Relaxed structures: La4AgAl

Films of La4AgAl with (110) faces were cut to different thicknesses. Each has the bulk's composition, and bare surfaces. The in-plane lattice was held at the bulk's, and all atoms relaxed.

La4AgAl (P4/mmm), relaxed in PBEsol:
{"group": "P4/mmm", "cell": {"a": 3.844, "c": 11.509}, "sites": [["Ag", "1a", 0, 0, 0], ["Al", "1d", 0.5, 0.5, 0.5], ["La", "2g", 0, 0, 0.3518], ["La", "2h", 0.5, 0.5, 0.1523]]}

La4AgAl (P4/mmm), relaxed in r2SCAN+rVV10:
{"group": "P4/mmm", "cell": {"a": 3.899, "c": 11.613}, "sites": [["Ag", "1a", 0, 0, 0], ["Al", "1d", 0.5, 0.5, 0.5], ["La", "2g", 0, 0, 0.3518], ["La", "2h", 0.5, 0.5, 0.1519]]}

The (110) surface of La4AgAl (P4/mmm), 5.4 Å film, relaxed in r2SCAN:
12
Lattice="11.8754 0 0 0 5.5359 0 0 0 15.7181" pbc="T T F"
Al 5.938 0 6.349
La 4.303 2.768 6.546
La 7.572 2.768 6.546
La 1.903 0 6.577
La 9.973 0 6.577
Ag 0 2.768 6.72
Ag 0 0 8.998
La 1.903 2.768 9.141
La 9.973 2.768 9.141
La 4.303 0 9.172
La 7.572 0 9.172
Al 5.938 2.768 9.369

The (110) surface of La4AgAl (P4/mmm), 5.4 Å film, relaxed in PBEsol:
12
Lattice="11.5086 0 0 0 5.4362 0 0 0 15.7181" pbc="T T F"
Al 5.754 0 6.426
La 4.103 2.718 6.537
La 7.405 2.718 6.537
La 1.864 0 6.578
La 9.644 0 6.578
Ag 0 2.718 6.729
Ag 0 0 8.989
La 1.864 2.718 9.14
La 9.644 2.718 9.14
La 4.103 0 9.181
La 7.405 0 9.181
Al 5.754 2.718 9.292

The (110) surface of La4AgAl (P4/mmm), 5.4 Å film, relaxed in r2SCAN+rVV10:
12
Lattice="11.6196 0 0 0 5.5132 0 0 0 15.7181" pbc="T T F"
Al 5.81 0 6.373
La 4.171 2.757 6.532
La 7.448 2.757 6.532
La 1.878 0 6.563
La 9.741 0 6.563
Ag 0 2.757 6.723
Ag 0 0 8.995
La 4.171 0 9.186
La 7.448 0 9.186
La 1.878 2.757 9.156
La 9.741 2.757 9.156
Al 5.81 2.757 9.345

The (110) surface of La4AgAl (P4/mmm), 8.2 Å film, relaxed in r2SCAN:
18
Lattice="11.8754 0 0 0 5.5359 0 0 0 18.4362" pbc="T T F"
Al 5.938 0 6.306
La 1.691 0 6.53
La 10.184 0 6.53
La 4.369 2.768 6.508
La 7.506 2.768 6.508
Ag 0 2.768 6.59
Ag 0 0 9.218
La 4.208 0 9.218
La 7.668 0 9.218
La 1.843 2.768 9.218
Al 5.938 2.768 9.218
La 10.032 2.768 9.218
Ag 0 2.768 11.847
La 1.691 0 11.906
La 10.184 0 11.906
La 4.369 2.768 11.929
La 7.506 2.768 11.929
Al 5.938 0 12.13

The (110) surface of La4AgAl (P4/mmm), 8.2 Å film, relaxed in PBEsol:
18
Lattice="11.5086 0 0 0 5.4362 0 0 0 18.4362" pbc="T T F"
Al 5.754 0 6.4
La 1.668 0 6.538
La 9.841 0 6.538
La 4.182 2.718 6.538
La 7.327 2.718 6.538
Ag 0 2.718 6.602
Ag 0 0 9.218
La 4.021 0 9.218
La 7.488 0 9.218
La 1.768 2.718 9.218
Al 5.754 2.718 9.218
La 9.74 2.718 9.218
Ag 0 2.718 11.834
La 1.668 0 11.898
La 9.841 0 11.898
La 4.182 2.718 11.898
La 7.327 2.718 11.898
Al 5.754 0 12.036

The (110) surface of La4AgAl (P4/mmm), 8.2 Å film, relaxed in r2SCAN+rVV10:
18
Lattice="11.6196 0 0 0 5.5132 0 0 0 18.4362" pbc="T T F"
Al 5.81 0 6.326
La 1.666 0 6.499
La 9.953 0 6.499
La 4.244 2.757 6.504
La 7.375 2.757 6.504
Ag 0 2.757 6.59
Ag 0 0 9.218
La 4.076 0 9.218
La 7.543 0 9.218
La 1.796 2.757 9.218
Al 5.81 2.757 9.218
La 9.823 2.757 9.218
Ag 0 2.757 11.846
La 1.666 0 11.938
La 9.953 0 11.938
La 4.244 2.757 11.932
La 7.375 2.757 11.932
Al 5.81 0 12.111

The (110) surface of La4AgAl (P4/mmm), 10.9 Å film, relaxed in r2SCAN:
24
Lattice="11.8754 0 0 0 5.5359 0 0 0 21.1542" pbc="T T F"
Al 5.938 0 6.327
La 1.723 0 6.514
La 10.152 0 6.514
Ag 0 2.768 6.476
La 4.361 2.768 6.54
La 7.514 2.768 6.54
La 4.142 0 9.148
La 7.733 0 9.148
La 1.805 2.768 9.148
La 10.07 2.768 9.148
Ag 0 0 9.206
Al 5.938 2.768 9.292
Al 5.938 0 11.862
Ag 0 2.768 11.948
La 1.805 0 12.006
La 10.07 0 12.006
La 4.142 2.768 12.006
La 7.733 2.768 12.006
La 4.361 0 14.614
La 7.514 0 14.614
La 1.723 2.768 14.641
La 10.152 2.768 14.641
Ag 0 0 14.678
Al 5.938 2.768 14.827

The (110) surface of La4AgAl (P4/mmm), 10.9 Å film, relaxed in PBEsol:
24
Lattice="11.5086 0 0 0 5.4362 0 0 0 21.1542" pbc="T T F"
Al 5.754 0 6.456
Ag 0 2.718 6.527
La 1.713 0 6.596
La 9.795 0 6.596
La 4.15 2.718 6.568
La 7.359 2.718 6.568
La 3.974 0 9.184
La 7.535 0 9.184
La 1.764 2.718 9.162
La 9.744 2.718 9.162
Ag 0 0 9.254
Al 5.754 2.718 9.288
Al 5.754 0 11.866
Ag 0 2.718 11.9
La 1.764 0 11.992
La 9.744 0 11.992
La 3.974 2.718 11.97
La 7.535 2.718 11.97
Ag 0 0 14.627
La 4.15 0 14.586
La 7.359 0 14.586
La 1.713 2.718 14.558
La 9.795 2.718 14.558
Al 5.754 2.718 14.698

The (110) surface of La4AgAl (P4/mmm), 10.9 Å film, relaxed in r2SCAN+rVV10:
24
Lattice="11.6196 0 0 0 5.5132 0 0 0 21.1542" pbc="T T F"
Al 5.81 0 6.348
La 1.719 0 6.528
La 9.9 0 6.528
Ag 0 2.757 6.49
La 4.221 2.757 6.516
La 7.399 2.757 6.516
La 4.026 0 9.149
La 7.594 0 9.149
Ag 0 0 9.22
La 1.784 2.757 9.153
La 9.836 2.757 9.153
Al 5.81 2.757 9.279
Al 5.81 0 11.875
Ag 0 2.757 11.934
La 1.784 0 12.001
La 9.836 0 12.001
La 4.026 2.757 12.005
La 7.594 2.757 12.005
La 4.221 0 14.638
La 7.399 0 14.638
La 1.719 2.757 14.626
La 9.9 2.757 14.626
Ag 0 0 14.664
Al 5.81 2.757 14.806
